Relaxed structures: ScFe5Ga7

One point defect at a time was put into ScFe5Ga7: Fe vacancy (next to 4 Fe and 6 Ga); Fe vacancy (next to 3 Fe and 7 Ga); Sc-on-Ga antisite (next to 5 Fe, 5 Ga and 2 Sc). The perfect cell has 26 atoms. Its lattice was held, and the atoms relaxed.

ScFe5Ga7 (Cm), spin-polarized, relaxed in r2SCAN:
{"group": "Cm", "cell": {"a": 9.935, "b": 8.568, "c": 5.024, "beta": 120.38}, "sites": [["Fe", "2a", 0.2359, 0, 0.7358], ["Fe", "4b", 0.2449, 0.2505, 0.4928], ["Fe", "4b", 0.245, 0.2505, 0.997], ["Ga", "2a", 0.1615, 0.5, 0.6616], ["Ga", "2a", 0.2649, 0.5, 0.2649], ["Ga", "2a", 0.3237, 0, 0.3236], ["Ga", "4b", 0.0014, 0.1989, 0.5015], ["Ga", "4b", 0.4887, 0.164, 0.9886], ["Sc", "2a", 0.4991, 0.5, 0.9993]]}

ScFe5Ga7 (Cm), spin-polarized, relaxed in PBEsol:
{"group": "Cm", "cell": {"a": 9.769, "b": 8.449, "c": 4.96, "beta": 120.51}, "sites": [["Fe", "2a", 0.2636, 0.5, 0.2637], ["Fe", "4b", 0.2558, 0.2487, 0.51], ["Fe", "4b", 0.2558, 0.2487, 0.0016], ["Ga", "2a", 0.1751, 0.5, 0.6751], ["Ga", "2a", 0.2337, 0, 0.7338], ["Ga", "2a", 0.3384, 0, 0.3384], ["Ga", "4b", 0.0134, 0.3341, 0.0134], ["Ga", "4b", 0.4975, 0.3037, 0.4975], ["Sc", "2a", 0.4991, 0.5, 0.999]]}

A neutral Fe vacancy (next to 4 Fe and 6 Ga) in ScFe5Ga7 (Cm), 26-atom cell, spin-polarized, relaxed in r2SCAN:
25
Lattice="2.5122 4.2841 4.2856 2.5122 -4.2841 4.2856 7.5365 -4.2841 -4.2856" pbc="T T T"
Sc 7.544 -4.284 -4.267
Fe 3.788 -2.136 -2.092
Ga 7.518 -4.284 -1.418
Ga 7.535 -1.783 -0.003
Ga 2.514 -1.695 -0.005
Ga 10.074 -5.668 0.12
Ga 5.005 -2.888 0.093
Ga 10.074 -2.9 0.12
Ga 7.534 -4.284 1.474
Ga 2.518 0 2.041
Ga 7.526 0 1.951
Fe 8.783 -6.367 2.192
Fe 11.318 -6.367 2.195
Fe 8.783 -2.201 2.192
Fe 11.318 -2.201 2.195
Fe 3.749 -2.144 2.193
Fe 6.3 -2.148 2.193
Fe 3.749 2.144 2.193
Fe 5.02 -4.284 2.272
Ga 5.035 0 2.89
Sc 7.533 -4.284 4.27
Ga 5.026 -2.589 4.281
Ga 10.048 -2.501 4.282
Ga 7.517 -1.396 4.378
Ga 5.019 0 5.795

A neutral Fe vacancy (next to 4 Fe and 6 Ga) in ScFe5Ga7 (Cm), 26-atom cell, spin-polarized, relaxed in PBEsol:
25
Lattice="2.48 4.2246 4.208 2.48 -4.2246 4.208 7.44 -4.2246 -4.208" pbc="T T T"
Fe 6.184 -2.156 -2.068
Fe 3.747 -2.106 -2.058
Ga 7.432 -4.225 -1.327
Ga 7.45 -1.626 -0.08
Ga 2.474 -1.69 -0.02
Sc 4.898 0 0.006
Ga 4.979 -2.828 0.098
Sc 0.062 0 0.067
Ga 9.901 -5.607 0.151
Ga 9.901 -2.842 0.151
Ga 7.543 -4.225 1.499
Ga 7.426 0 1.914
Ga 2.492 0 2.008
Fe 1.254 -2.074 2.123
Fe 3.697 -2.125 2.138
Fe 8.664 -2.068 2.14
Fe 1.254 2.074 2.123
Fe 3.697 2.124 2.138
Fe 4.96 -4.225 2.218
Fe 6.227 -2.119 2.15
Ga 4.968 0 2.826
Ga 9.93 -2.599 4.128
Ga 4.954 -2.535 4.188
Ga 7.459 -1.397 4.306
Ga 4.852 0 5.758

A neutral Fe vacancy (next to 3 Fe and 7 Ga) in ScFe5Ga7 (Cm), 26-atom cell, spin-polarized, relaxed in r2SCAN:
25
Lattice="2.5122 4.2841 4.2856 2.5122 -4.2841 4.2856 7.5365 -4.2841 -4.2856" pbc="T T T"
Fe 8.801 -6.452 -2.098
Fe 8.788 -2.167 -2.144
Fe 3.773 -2.101 -2.055
Fe 6.28 -2.132 -2.094
Ga 7.558 -4.273 -1.373
Ga 2.501 -1.775 0.027
Ga 7.534 -1.685 -0.009
Sc 10.055 -0.029 0.028
Ga 10.015 -5.695 0.071
Ga 10.04 -2.905 0.079
Ga 4.996 -2.828 0.179
Ga 7.558 -4.268 1.482
Ga 2.558 -0.072 1.991
Ga 7.549 0.027 2.05
Fe 6.335 -2.151 2.201
Fe 8.8 -2.119 2.188
Fe 3.757 2.108 2.179
Fe 5.056 -4.278 2.278
Fe 10.065 -4.278 2.271
Ga 5.031 -0.07 2.869
Ga 4.935 -2.535 4.178
Sc 7.522 -4.229 4.255
Ga 10.048 -2.582 4.284
Ga 7.508 -1.369 4.398
Ga 5.041 0.011 5.797

A neutral Fe vacancy (next to 3 Fe and 7 Ga) in ScFe5Ga7 (Cm), 26-atom cell, spin-polarized, relaxed in PBEsol:
25
Lattice="2.48 4.2246 4.208 2.48 -4.2246 4.208 7.44 -4.2246 -4.208" pbc="T T T"
Fe 8.686 -6.34 -2.066
Fe 3.759 -2.083 -2.012
Fe 6.168 -2.103 -2.046
Ga 7.467 -4.203 -1.345
Ga 2.447 -1.692 -0.006
Ga 7.438 -1.656 -0.024
Sc 9.904 -0.036 0.048
Ga 9.87 -5.632 0.087
Ga 9.926 -2.854 0.087
Ga 4.91 -2.772 0.206
Ga 7.461 -4.213 1.426
Ga 2.529 -0.078 1.948
Ga 7.461 0.014 2.001
Fe 3.689 2.045 2.146
Fe 1.257 2.096 2.098
Fe 4.987 -4.226 2.227
Fe 9.938 -4.224 2.222
Fe 6.253 -2.116 2.172
Fe 8.677 -2.092 2.154
Ga 4.984 -0.035 2.794
Sc 7.445 -4.166 4.139
Ga 4.871 -2.538 4.1
Ga 9.922 -2.566 4.199
Ga 7.402 -1.375 4.346
Ga 5.009 0.026 5.74

A neutral Sc-on-Ga antisite (next to 5 Fe, 5 Ga and 2 Sc) in ScFe5Ga7 (Cm), 26-atom cell, spin-polarized, relaxed in r2SCAN:
26
Lattice="2.5122 4.2841 4.2856 2.5122 -4.2841 4.2856 7.5365 -4.2841 -4.2856" pbc="T T T"
Fe 8.801 -6.41 -2.087
Fe 3.773 -2.13 -2.1
Ga 7.552 -4.267 -1.319
Sc 7.543 -1.769 -0.01
Ga 2.512 -1.717 -0.008
Sc 0.111 0.032 0.041
Ga 10.013 -5.686 0.054
Ga 4.984 -2.861 0.1
Ga 7.528 -4.261 1.456
Ga 2.515 0.003 1.997
Fe 8.76 -6.411 2.121
Ga 7.532 -0.004 2.088
Fe 10.045 -4.278 2.178
Fe 3.749 -2.146 2.193
Fe 6.26 -2.13 2.244
Fe 3.77 2.138 2.179
Fe 5.017 -4.281 2.28
Fe 8.823 -2.117 2.257
Ga 5.008 0.009 2.892
Sc 7.433 -4.257 4.268
Ga 10.052 -2.784 4.267
Ga 5.023 -2.538 4.277
Ga 7.573 -1.41 4.418
Ga 2.564 1.438 4.36
Ga 5.02 0.001 5.819
Fe 3.791 -2.14 6.401

A neutral Sc-on-Ga antisite (next to 5 Fe, 5 Ga and 2 Sc) in ScFe5Ga7 (Cm), 26-atom cell, spin-polarized, relaxed in PBEsol:
26
Lattice="2.48 4.2246 4.208 2.48 -4.2246 4.208 7.44 -4.2246 -4.208" pbc="T T T"
Fe 3.747 -2.102 -2.058
Fe 8.697 -6.315 -2.04
Ga 7.453 -4.223 -1.253
Sc 7.443 -1.779 -0.022
Ga 2.478 -1.674 -0.017
Ga 9.896 -5.604 0.076
Ga 4.907 -2.813 0.122
Sc 0.077 0.044 0.13
Ga 7.43 -4.207 1.37
Ga 2.47 0.006 1.955
Ga 7.463 -0.01 2.022
Fe 8.636 -6.314 2.093
Fe 9.913 -4.218 2.14
Fe 3.706 2.107 2.139
Fe 4.954 -4.219 2.239
Fe 3.691 -2.101 2.166
Fe 6.192 -2.1 2.206
Fe 8.7 -2.095 2.205
Ga 4.959 0.013 2.757
Sc 7.358 -4.202 4.095
Ga 9.923 -2.739 4.179
Ga 4.957 -2.535 4.194
Ga 7.465 -1.401 4.339
Ga 2.539 1.434 4.299
Ga 4.956 0.01 5.796
Fe 3.75 -2.107 6.286
